Relaxed structures: MgZnSi2N4

Hydrostatic pressure was applied to MgZnSi2N4. The atoms and the lattice relaxed at each pressure.

MgZnSi2N4 (Pc), at 5 GPa, relaxed in PBEsol:
{"group": "Pc", "cell": {"a": 4.971, "b": 5.209, "c": 8.017, "beta": 128.21}, "sites": [["Mg", "2a", 0.1147, 0.1684, 0.1234], ["N", "2a", 0.25, 0.3085, 0.4031], ["N", "2a", 0.5599, 0.1428, 0.1515], ["N", "2a", 0.7479, 0.3571, 0.8463], ["N", "2a", 0.9476, 0.2001, 0.5999], ["Si", "2a", 0.6244, 0.1803, 0.625], ["Si", "2a", 0.874, 0.3243, 0.3745], ["Zn", "2a", 0.3736, 0.3325, 0.8762]]}

MgZnSi2N4 (Pc), at 10 GPa, relaxed in PBEsol:
{"group": "Pc", "cell": {"a": 4.933, "b": 5.168, "c": 7.959, "beta": 128.19}, "sites": [["Mg", "2a", 0.1148, 0.169, 0.1234], ["N", "2a", 0.2501, 0.3089, 0.4024], ["N", "2a", 0.5584, 0.1437, 0.151], ["N", "2a", 0.7479, 0.3561, 0.8469], ["N", "2a", 0.949, 0.1994, 0.6004], ["Si", "2a", 0.6243, 0.1797, 0.625], ["Si", "2a", 0.8739, 0.3247, 0.3745], ["Zn", "2a", 0.3737, 0.3315, 0.8764]]}

MgZnSi2N4 (Pc), at 20 GPa, relaxed in PBEsol:
{"group": "Pc", "cell": {"a": 4.867, "b": 5.095, "c": 7.86, "beta": 128.13}, "sites": [["Mg", "2a", 0.1149, 0.1702, 0.1234], ["N", "2a", 0.2503, 0.3096, 0.4014], ["N", "2a", 0.5558, 0.1455, 0.1501], ["N", "2a", 0.748, 0.3543, 0.8478], ["N", "2a", 0.9512, 0.1983, 0.6014], ["Si", "2a", 0.6241, 0.1788, 0.6249], ["Si", "2a", 0.8738, 0.3252, 0.3745], ["Zn", "2a", 0.3739, 0.3299, 0.8765]]}
